Relaxed structures: Ca2MgCu2

One point defect at a time was put into Ca2MgCu2: H interstitial; N interstitial. The perfect cell has 30 atoms. Its lattice was held, and the atoms relaxed.

A neutral H interstitial in Ca2MgCu2 (P-3m1), 30-atom cell, relaxed in r2SCAN:
{"group": "P31m", "cell": {"a": 7.576, "c": 15.885}, "sites": [["Ca", "1a", 0, 0, 0.3518], ["Ca", "1a", 0, 0, 0.8444], ["Ca", "2b", "1/3", "2/3", 0.3469], ["Ca", "2b", "1/3", "2/3", 0.8457], ["Ca", "3c", 0, 0.6681, 0.1445], ["Ca", "3c", 0, 0.674, 0.6466], ["Cu", "1a", 0, 0, 0.0255], ["Cu", "1a", 0, 0, 0.537], ["Cu", "2b", "1/3", "2/3", 0.0267], ["Cu", "2b", "1/3", "2/3", 0.5294], ["Cu", "3c", 0, 0.6669, 0.4662], ["Cu", "3c", 0, 0.6674, 0.9634], ["H", "1a", 0, 0, 0.6464], ["Mg", "3c", 0, 0.3339, 0.9948], ["Mg", "3c", 0, 0.3343, 0.4948]]}

A neutral H interstitial in Ca2MgCu2 (P-3m1), 30-atom cell, relaxed in PBEsol:
{"group": "P31m", "cell": {"a": 7.557, "c": 15.399}, "sites": [["Ca", "1a", 0, 0, 0.3508], ["Ca", "1a", 0, 0, 0.8406], ["Ca", "2b", "1/3", "2/3", 0.3458], ["Ca", "2b", "1/3", "2/3", 0.8439], ["Ca", "3c", 0, 0.6689, 0.1452], ["Ca", "3c", 0, 0.6726, 0.6484], ["Cu", "1a", 0, 0, 0.0255], ["Cu", "1a", 0, 0, 0.5394], ["Cu", "2b", "1/3", "2/3", 0.0286], ["Cu", "2b", "1/3", "2/3", 0.5317], ["Cu", "3c", 0, 0.667, 0.4644], ["Cu", "3c", 0, 0.668, 0.9603], ["H", "1a", 0, 0, 0.6531], ["Mg", "3c", 0, 0.3341, 0.4958], ["Mg", "3c", 0, 0.3344, 0.9938]]}

A neutral N interstitial in Ca2MgCu2 (P-3m1), 30-atom cell, relaxed in r2SCAN:
{"group": "P-31m", "cell": {"a": 7.576, "c": 15.885}, "sites": [["Ca", "6k", 0, 0.2763, 0.4111], ["Ca", "6k", 0, 0.3467, 0.896], ["Cu", "6k", 0, 0.3308, 0.717], ["Cu", "6k", 0, 0.3366, 0.228], ["Mg", "2e", 0, 0, 0.2366], ["Mg", "4h", "1/3", "2/3", 0.2705], ["N", "1b", 0, 0, 0.5]]}

A neutral N interstitial in Ca2MgCu2 (P-3m1), 30-atom cell, relaxed in PBEsol:
{"group": "P-31m", "cell": {"a": 7.557, "c": 15.399}, "sites": [["Ca", "6k", 0, 0.2768, 0.411], ["Ca", "6k", 0, 0.3462, 0.8979], ["Cu", "6k", 0, 0.3313, 0.7161], ["Cu", "6k", 0, 0.3367, 0.2248], ["Mg", "2e", 0, 0, 0.2353], ["Mg", "4h", "1/3", "2/3", 0.2698], ["N", "1b", 0, 0, 0.5]]}
